Relaxed structures: TiSnSSe3

In TiSnSSe3, every Ti atom was replaced by Ge, Mo or W. Each began in the structure of TiSnSSe3, and the atoms and the lattice relaxed within its symmetry.

TiSnSSe3 (Cm), relaxed in r2SCAN+rVV10 (VASP):
{"group": "Cm", "cell": {"a": 13.838, "b": 3.627, "c": 6.499, "beta": 117.5}, "sites": [["S", "2a", 0.3863, 0.5, 0.542], ["Se", "2a", 0.1219, 0, 0.4709], ["Se", "2a", 0.1264, 0.5, 0.9365], ["Se", "2a", 0.3716, 0, 0.0464], ["Sn", "2a", 0.0052, 0, 0.0108], ["Ti", "2a", 0.4886, 0, 0.4935]]}

GeSnSSe3 (Cm), relaxed in r2SCAN+rVV10 (VASP):
{"group": "Cm", "cell": {"a": 13.771, "b": 3.677, "c": 6.365, "beta": 116.49}, "sites": [["Ge", "2a", 0.4997, 0, 0.4977], ["S", "2a", 0.3865, 0.5, 0.2363], ["Se", "2a", 0.1223, 0, 0.7759], ["Se", "2a", 0.1241, 0.5, 0.3002], ["Se", "2a", 0.371, 0, 0.6909], ["Sn", "2a", 0.4964, 0.5, 0.9991]]}

GeSnSSe3 (Cm), relaxed in rev-vdW-DF2 (VASP):
{"group": "Cm", "cell": {"a": 13.534, "b": 3.71, "c": 6.418, "beta": 116.91}, "sites": [["Ge", "2a", 0.0001, 0.5, 0.498], ["S", "2a", 0.3823, 0.5, 0.2336], ["Se", "2a", 0.1273, 0, 0.7802], ["Se", "2a", 0.1283, 0.5, 0.3026], ["Se", "2a", 0.3662, 0, 0.6866], ["Sn", "2a", 0.4958, 0.5, 0.9989]]}

MoSnSSe3 (Cm), unstable to distortion according to a learned potential, relaxed in r2SCAN+rVV10 (VASP):
{"group": "Cm", "cell": {"a": 13.459, "b": 3.564, "c": 6.73, "beta": 117.43}, "sites": [["Mo", "2a", 0.4794, 0, 0.485], ["S", "2a", 0.3837, 0.5, 0.2257], ["Se", "2a", 0.1189, 0, 0.7578], ["Se", "2a", 0.1303, 0.5, 0.3271], ["Se", "2a", 0.3725, 0, 0.6869], ["Sn", "2a", 0.0152, 0, 0.0175]]}

MoSnSSe3 (Cm), unstable to distortion according to a learned potential, relaxed in rev-vdW-DF2 (VASP):
{"group": "Cm", "cell": {"a": 13.262, "b": 3.557, "c": 6.813, "beta": 118.13}, "sites": [["Mo", "2a", 0.481, 0, 0.4857], ["S", "2a", 0.3803, 0.5, 0.2267], ["Se", "2a", 0.1232, 0, 0.7619], ["Se", "2a", 0.1341, 0.5, 0.3349], ["Se", "2a", 0.3669, 0, 0.6745], ["Sn", "2a", 0.0145, 0, 0.0163]]}

WSnSSe3 (Cm), unstable to distortion according to a learned potential, relaxed in rev-vdW-DF2 (VASP):
{"group": "Cm", "cell": {"a": 13.341, "b": 3.557, "c": 6.852, "beta": 117.64}, "sites": [["S", "2a", 0.3821, 0.5, 0.2342], ["Se", "2a", 0.1227, 0, 0.76], ["Se", "2a", 0.132, 0.5, 0.3326], ["Se", "2a", 0.3669, 0, 0.6707], ["Sn", "2a", 0.0125, 0, 0.0141], ["W", "2a", 0.4838, 0, 0.4884]]}

GeSnSSe3 (Cm), held on the lattice of TiSnSSe3, relaxed in r2SCAN+rVV10 (VASP):
{"group": "Cm", "cell": {"a": 13.835, "b": 3.627, "c": 6.5, "beta": 117.51}, "sites": [["Ge", "2a", 0.4994, 0, 0.5021], ["S", "2a", 0.3864, 0.5, 0.5411], ["Se", "2a", 0.1223, 0, 0.4642], ["Se", "2a", 0.1245, 0.5, 0.9426], ["Se", "2a", 0.3707, 0, 0.0554], ["Sn", "2a", 0.4967, 0.5, 0.9945]]}

GeSnSSe3 (Cm), held on the lattice of TiSnSSe3, relaxed in rev-vdW-DF2 (VASP):
{"group": "Cm", "cell": {"a": 13.741, "b": 3.609, "c": 6.584, "beta": 118.57}, "sites": [["Ge", "2a", 0.4993, 0, 0.5024], ["S", "2a", 0.3825, 0.5, 0.5365], ["Se", "2a", 0.1267, 0, 0.469], ["Se", "2a", 0.1293, 0.5, 0.9482], ["Se", "2a", 0.3656, 0, 0.0493], ["Sn", "2a", 0.4966, 0.5, 0.9945]]}
